Relaxed structures: Y3C

In Y3C, one Y atom in 27 (site 1 of 2) was replaced by Ca or Zr. All runs used one cell of 36 atoms, in which the atoms and the lattice relaxed.

Y3C (Immm), relaxed in HISS:
{"group": "Immm", "cell": {"a": 3.634, "b": 5.002, "c": 11.415}, "sites": [["C", "2d", 0, 0.5, 0], ["Y", "2a", 0, 0, 0], ["Y", "4i", 0, 0, 0.3532]]}

Ca substituting for Y (site 1 of 2) in Y3C (Immm), 1 in 27, relaxed in r2SCAN:
{"group": "Immm", "cell": {"a": 10.83, "b": 11.411, "c": 15.129}, "sites": [["C", "2c", 0, 0, 0.5], ["C", "4f", 0.1655, 0.5, 0], ["C", "4i", 0, 0, 0.1743], ["C", "8m", 0.1699, 0.5, 0.3341], ["Ca", "2a", 0, 0, 0], ["Y", "4e", 0.1661, 0.5, 0.5], ["Y", "4g", 0, 0.3523, 0], ["Y", "4i", 0, 0, 0.3351], ["Y", "8l", 0, 0.3529, 0.3352], ["Y", "8m", 0.166, 0.5, 0.1668], ["Y", "8n", 0.1671, 0.1481, 0.5], ["Y", "16o", 0.1658, 0.1482, 0.1692]]}

Ca substituting for Y (site 1 of 2) in Y3C (Immm), 1 in 27, relaxed in PBEsol:
{"group": "Immm", "cell": {"a": 10.63, "b": 11.202, "c": 14.963}, "sites": [["C", "2c", 0, 0, 0.5], ["C", "4f", 0.166, 0.5, 0], ["C", "4i", 0, 0, 0.1742], ["C", "8m", 0.1688, 0.5, 0.3343], ["Ca", "2a", 0, 0, 0], ["Y", "4e", 0.1654, 0.5, 0.5], ["Y", "4g", 0, 0.3506, 0], ["Y", "4i", 0, 0, 0.3351], ["Y", "8l", 0, 0.3504, 0.3344], ["Y", "8m", 0.1662, 0.5, 0.1667], ["Y", "8n", 0.1671, 0.1501, 0.5], ["Y", "16o", 0.1663, 0.1501, 0.169]]}

Ca substituting for Y (site 1 of 2) in Y3C (Immm), 1 in 27, relaxed in HSE06:
{"group": "Immm", "cell": {"a": 10.851, "b": 11.385, "c": 15.107}, "sites": [["C", "2c", 0, 0, 0.5], ["C", "4f", 0.1646, 0.5, 0], ["C", "4i", 0, 0, 0.1752], ["C", "8m", 0.1716, 0.5, 0.3338], ["Ca", "2a", 0, 0, 0], ["Y", "4e", 0.1665, 0.5, 0.5], ["Y", "4g", 0, 0.3524, 0], ["Y", "4i", 0, 0, 0.3352], ["Y", "8l", 0, 0.354, 0.3364], ["Y", "8m", 0.1656, 0.5, 0.167], ["Y", "8n", 0.1671, 0.1477, 0.5], ["Y", "16o", 0.1654, 0.1479, 0.1695]]}

Zr substituting for Y (site 1 of 2) in Y3C (Immm), 1 in 27, relaxed in r2SCAN:
{"group": "Immm", "cell": {"a": 10.834, "b": 11.41, "c": 14.905}, "sites": [["C", "2c", 0, 0, 0.5], ["C", "4f", 0.1669, 0.5, 0], ["C", "4i", 0, 0, 0.1539], ["C", "8m", 0.1658, 0.5, 0.3333], ["Y", "4e", 0.1703, 0.5, 0.5], ["Y", "4g", 0, 0.3512, 0], ["Y", "4i", 0, 0, 0.3312], ["Y", "8l", 0, 0.3516, 0.3321], ["Y", "8m", 0.1681, 0.5, 0.167], ["Y", "8n", 0.1659, 0.1477, 0.5], ["Y", "16o", 0.1662, 0.1478, 0.1625], ["Zr", "2a", 0, 0, 0]]}

Zr substituting for Y (site 1 of 2) in Y3C (Immm), 1 in 27, relaxed in PBEsol:
{"group": "Immm", "cell": {"a": 10.628, "b": 11.196, "c": 14.758}, "sites": [["C", "2c", 0, 0, 0.5], ["C", "4f", 0.1671, 0.5, 0], ["C", "4i", 0, 0, 0.1543], ["C", "8m", 0.166, 0.5, 0.333], ["Y", "4e", 0.1702, 0.5, 0.5], ["Y", "4g", 0, 0.3495, 0], ["Y", "4i", 0, 0, 0.3306], ["Y", "8l", 0, 0.3496, 0.332], ["Y", "8m", 0.1682, 0.5, 0.1668], ["Y", "8n", 0.1655, 0.1498, 0.5], ["Y", "16o", 0.1661, 0.1497, 0.1623], ["Zr", "2a", 0, 0, 0]]}

Zr substituting for Y (site 1 of 2) in Y3C (Immm), 1 in 27, relaxed in HSE06:
{"group": "Immm", "cell": {"a": 10.847, "b": 11.387, "c": 14.876}, "sites": [["C", "2c", 0, 0, 0.5], ["C", "4f", 0.167, 0.5, 0], ["C", "4i", 0, 0, 0.1538], ["C", "8m", 0.165, 0.5, 0.3335], ["Y", "4e", 0.17, 0.5, 0.5], ["Y", "4g", 0, 0.3514, 0], ["Y", "4i", 0, 0, 0.3313], ["Y", "8l", 0, 0.3519, 0.3314], ["Y", "8m", 0.1685, 0.5, 0.1671], ["Y", "8n", 0.1662, 0.1472, 0.5], ["Y", "16o", 0.1663, 0.1473, 0.1625], ["Zr", "2a", 0, 0, 0]]}

Zr substituting for Y (site 1 of 2) in Y3C (Immm), 1 in 27, relaxed in HISS:
{"group": "Immm", "cell": {"a": 10.906, "b": 11.409, "c": 14.853}, "sites": [["C", "2c", 0, 0, 0.5], ["C", "4f", 0.167, 0.5, 0], ["C", "4i", 0, 0, 0.1541], ["C", "8m", 0.1644, 0.5, 0.3337], ["Y", "4e", 0.1692, 0.5, 0.5], ["Y", "4g", 0, 0.3519, 0], ["Y", "4i", 0, 0, 0.3312], ["Y", "8l", 0, 0.3524, 0.3312], ["Y", "8m", 0.1686, 0.5, 0.1673], ["Y", "8n", 0.1663, 0.1464, 0.5], ["Y", "16o", 0.1666, 0.1464, 0.1623], ["Zr", "2a", 0, 0, 0]]}
